Relaxed structures: MnCo6P4

One point defect at a time was put into MnCo6P4: P vacancy (6-fold site); Co vacancy (11-fold site). The perfect cell has 33 atoms. Its lattice was held, and the atoms relaxed.

MnCo6P4 (P-6m2), spin-polarized, relaxed in r2SCAN:
{"group": "P-6m2", "cell": {"a": 6.482, "c": 3.32}, "sites": [["Co", "3j", 0.535, 0.0701, 0], ["Co", "3k", 0.1964, 0.3929, 0.5], ["Mn", "1a", 0, 0, 0], ["P", "1c", "1/3", "2/3", 0], ["P", "3k", 0.3697, 0.1848, 0.5]]}

A neutral P vacancy (6-fold site) in MnCo6P4 (P-6m2), 33-atom cell, spin-polarized, relaxed in r2SCAN:
32
Lattice="3.241 -5.6136 -3.3196 -6.482 0 -3.3196 3.241 5.6136 -3.3196" pbc="T T T"
Co -1.244 -2.993 -6.653
Co 3.252 0.371 -6.653
Co 1.305 -3.002 -6.625
P -3.229 -1.883 -6.631
Mn 0.061 -0.035 -6.639
Co -3.226 0.378 -6.633
Co -1.94 2.605 -6.645
Co 1.97 2.573 -6.626
P -1.351 -4.573 -5.004
Co -3.199 -3.413 -4.986
Co 3.279 -3.344 -4.98
P 0.044 -2.157 -4.955
Co -4.58 -1.098 -4.979
Co -1.885 -1.137 -4.972
Co 1.939 -1.135 -4.963
Co 4.591 -1.098 -4.986
P -4.698 1.041 -4.973
P -1.791 1.018 -4.966
P 1.796 1.005 -4.961
P 4.705 1.042 -4.993
Co 0.005 2.187 -4.973
P 3.231 3.548 -4.985
P -3.213 3.556 -4.997
Co 1.294 4.446 -4.978
Co -1.288 4.502 -4.995
Mn 2.952 -5.44 -3.519
Co 1.296 -3.011 -3.303
P -3.225 -1.876 -3.327
Co -3.226 0.384 -3.336
Co 1.979 2.6 -3.32
P 0.011 3.736 -3.32
Mn -0.295 0.163 -3.12

A neutral P vacancy (6-fold site) in MnCo6P4 (P-6m2), 33-atom cell, spin-polarized, relaxed in PBEsol:
32
Lattice="3.226 -5.5877 -3.2846 -6.4521 0 -3.2846 3.226 5.5877 -3.2846" pbc="T T T"
Co -1.254 -2.984 -6.595
P -3.222 -1.88 -6.562
P 3.219 -1.859 -6.569
Mn 0.054 -0.031 -6.569
Co -3.209 0.38 -6.56
Co -1.933 2.589 -6.578
Co 3.2 0.381 -6.53
Co 1.958 2.578 -6.543
P 4.668 1.037 -4.95
P -3.199 3.535 -4.953
Co -1.287 4.508 -4.956
P -1.308 -4.531 -4.938
Co -3.179 -3.41 -4.93
Co 3.217 -3.368 -4.932
P 0.044 -2.19 -4.916
Co -4.562 -1.091 -4.927
Co -1.863 -1.13 -4.924
Co 1.904 -1.14 -4.898
Co 4.565 -1.097 -4.934
P -4.678 1.043 -4.935
P -1.791 1.027 -4.903
P 1.791 1.003 -4.901
Co 0.007 2.183 -4.92
P 3.21 3.53 -4.919
Co 1.299 4.486 -4.922
Mn 3.042 -5.465 -3.421
P -3.209 -1.857 -3.292
Co -3.22 0.397 -3.324
Co -1.956 2.626 -3.324
Co 1.956 2.596 -3.285
Co 1.273 -2.997 -3.246
Mn -0.199 0.098 -3.148

A neutral Co vacancy (11-fold site) in MnCo6P4 (P-6m2), 33-atom cell, spin-polarized, relaxed in r2SCAN:
32
Lattice="3.241 -5.6136 -3.3196 -6.482 0 -3.3196 3.241 5.6136 -3.3196" pbc="T T T"
Mn -3.203 -5.576 -6.647
Co 1.193 -2.942 -6.638
P -3.164 -1.916 -6.639
Mn -0.013 -0.051 -6.632
Co -3.226 0.373 -6.649
Co 3.238 0.396 -6.631
Co -1.965 2.611 -6.648
P -1.458 -4.592 -4.984
P 1.414 -4.556 -5.006
Co -3.227 -3.405 -4.977
Co 3.232 -3.403 -4.993
P 0.003 -2.052 -4.988
Co -4.555 -1.12 -4.995
Co -1.919 -1.098 -4.966
Co 1.934 -1.108 -4.964
Co 4.576 -1.116 -4.981
P -4.704 1.023 -4.971
P 1.801 1.035 -4.983
P 4.697 1.03 -4.979
P -1.829 1.054 -4.952
Co -0.001 2.195 -4.974
P 3.245 3.536 -4.976
P -3.234 3.559 -4.974
Co -1.312 4.5 -4.979
Co 1.339 4.517 -4.985
Co -1.262 -3.002 -3.371
Co 1.305 -3.006 -3.309
P -3.239 -1.872 -3.318
Mn 0.022 -0.013 -3.32
Co -3.337 0.439 -3.321
Co 1.969 2.594 -3.269
P 0.002 3.741 -3.321

A neutral Co vacancy (11-fold site) in MnCo6P4 (P-6m2), 33-atom cell, spin-polarized, relaxed in PBEsol:
32
Lattice="3.226 -5.5877 -3.2846 -6.4521 0 -3.2846 3.226 5.5877 -3.2846" pbc="T T T"
Co 1.188 -2.93 -6.566
P -3.158 -1.902 -6.569
P 3.23 -1.866 -6.563
Mn 0.012 -0.046 -6.567
Co -3.207 0.381 -6.581
Co 3.216 0.383 -6.558
Co -1.95 2.612 -6.58
P -1.45 -4.566 -4.935
P 1.402 -4.535 -4.945
Co -3.21 -3.395 -4.937
Co 3.216 -3.393 -4.93
P -0.001 -2.041 -4.933
Co -4.537 -1.108 -4.948
Co -1.906 -1.089 -4.923
Co 1.917 -1.104 -4.906
Co 4.561 -1.11 -4.916
P -4.685 1.021 -4.921
P 1.795 1.033 -4.924
P 4.674 1.027 -4.927
P -1.824 1.053 -4.909
Co -0.003 2.182 -4.918
P -3.222 3.539 -4.919
P 3.229 3.517 -4.93
Co -1.306 4.479 -4.927
Co 1.335 4.499 -4.936
Co -1.262 -2.988 -3.335
Co 1.292 -3.001 -3.273
P -3.222 -1.864 -3.291
Mn -6.406 0.013 -3.287
Mn 0.019 -0.011 -3.285
Co -3.321 0.436 -3.287
Co 1.957 2.587 -3.234
